Relaxed structures: ZrTiPt6

In ZrTiPt6, one Ti atom in 4 was replaced by Sc or Mn. All runs used one cell of 32 atoms, in which the atoms and the lattice relaxed.

ZrTiPt6 (P63/mmc), relaxed in PBEsol (Quantum ESPRESSO):
{"group": "P6_3/mmc", "cell": {"a": 5.588, "c": 9.091}, "sites": [["Pt", "6g", 0, 0.5, 0], ["Pt", "6h", 0.167, 0.3339, 0.25], ["Ti", "2a", 0, 0, 0], ["Zr", "2d", "1/3", "2/3", 0.75]]}

Sc substituting for Ti in ZrTiPt6 (P63/mmc), 1 in 4, relaxed in PBEsol (Quantum ESPRESSO):
{"group": "P-3m1", "cell": {"a": 5.593, "c": 18.241}, "sites": [["Pt", "3e", 0, 0.5, 0], ["Pt", "3f", 0, 0.5, 0.5], ["Pt", "6i", 0.0008, 0.5004, 0.7485], ["Pt", "6i", 0.1671, 0.3342, 0.6243], ["Pt", "6i", 0.1687, 0.3374, 0.1275], ["Sc", "1a", 0, 0, 0], ["Ti", "1b", 0, 0, 0.5], ["Ti", "2c", 0, 0, 0.2492], ["Zr", "2d", "1/3", "2/3", 0.3753], ["Zr", "2d", "1/3", "2/3", 0.8755]]}

Mn substituting for Ti in ZrTiPt6 (P63/mmc), 1 in 4, spin-polarized, relaxed in PBEsol (Quantum ESPRESSO):
{"group": "P-3m1", "cell": {"a": 5.582, "c": 18.204}, "sites": [["Mn", "1a", 0, 0, 0], ["Pt", "3e", 0, 0.5, 0], ["Pt", "3f", 0, 0.5, 0.5], ["Pt", "6i", 0.0003, 0.5002, 0.7494], ["Pt", "6i", 0.1672, 0.3345, 0.6247], ["Pt", "6i", 0.1674, 0.3349, 0.1265], ["Ti", "1b", 0, 0, 0.5], ["Ti", "2c", 0, 0, 0.2481], ["Zr", "2d", "1/3", "2/3", 0.3749], ["Zr", "2d", "1/3", "2/3", 0.8761]]}
